Relaxed structures: WMoTe4

In a sheet of WMoTe4, a fraction x of the Te atoms was replaced by Se. Every composition used one cell of 12 atoms with 8 of these sites, and the atoms and the in-plane lattice relaxed.

A sheet of W2Mo2Te7Se, relaxed in PBEsol (GPAW):
12
Lattice="3.3831 6.2438 0 -6.7661 0 0 0 0 17.1233" pbc="T T F"
Te -3.386 4.404 6.505
Te 0.003 4.404 6.505
Te -5.075 1.337 7.11
Te -1.692 1.348 7.094
W -1.692 3.771 8.482
W 1.692 3.766 8.486
Mo -3.399 6.011 8.678
Mo 0.016 6.011 8.678
Te -3.374 2.203 10.073
Te -0.009 2.203 10.073
Se 1.692 5.369 10.427
Te -1.692 5.384 10.644

A sheet of W2Mo2Te3Se5, relaxed in PBEsol (GPAW):
12
Lattice="3.2785 6.1273 0 -6.5571 0 0 0 0 16.9752" pbc="T T F"
Se 0 4.303 6.638
Se -3.279 4.313 6.663
Te -4.904 1.32 6.937
Te -1.653 1.32 6.937
W -1.629 3.686 8.425
W 1.629 3.686 8.425
Mo -3.279 5.927 8.601
Mo 0 5.895 8.611
Se 0 2.176 9.82
Te -3.279 2.157 10.051
Se -1.646 5.283 10.379
Se 1.646 5.283 10.379

A sheet of W2Mo2TeSe7, relaxed in PBEsol (GPAW):
12
Lattice="3.2546 5.9614 0 -6.5091 0 0 0 0 16.9012" pbc="T T F"
Se -3.248 4.179 6.609
Se -0.007 4.179 6.609
Te -4.882 1.254 6.851
Se -1.627 1.264 7.077
W -1.627 3.535 8.4
W 1.627 3.562 8.389
Mo -3.267 5.785 8.563
Mo 0.012 5.785 8.563
Se -3.265 2.134 9.833
Se 0.01 2.134 9.833
Se -1.627 5.157 10.335
Se 1.627 5.152 10.359
